Relaxed structures: TaS2

In a sheet of TaS2, a fraction x of the Ta atoms was replaced by V. Every composition used one cell of 9 atoms with 3 of these sites, and the atoms and the in-plane lattice relaxed.

A sheet of Ta2VS6, spin-polarized, relaxed in PBEsol (VASP):
9
Lattice="0 5.6237 0 -4.8703 -2.8119 0 0 0 16.0747" pbc="T T F"
S -3.303 -1.907 6.507
S -1.567 0.905 6.507
S 0 3.814 6.507
Ta -3.247 0 8.037
V 0 0 8.037
Ta -1.623 2.812 8.037
S -3.303 -1.907 9.568
S -1.567 0.905 9.568
S 0 3.814 9.568

A sheet of TaV2S6, spin-polarized, relaxed in PBEsol (VASP):
9
Lattice="0 5.5189 0 -4.7795 -2.7595 0 0 0 16.0325" pbc="T T F"
S -3.25 -1.803 6.513
S -1.593 0.847 6.513
S -4.716 0.956 6.513
V -3.186 0 8.016
V 0 0 8.016
Ta -1.593 2.759 8.016
S -3.25 -1.803 9.52
S -1.593 0.847 9.52
S -4.716 0.956 9.52
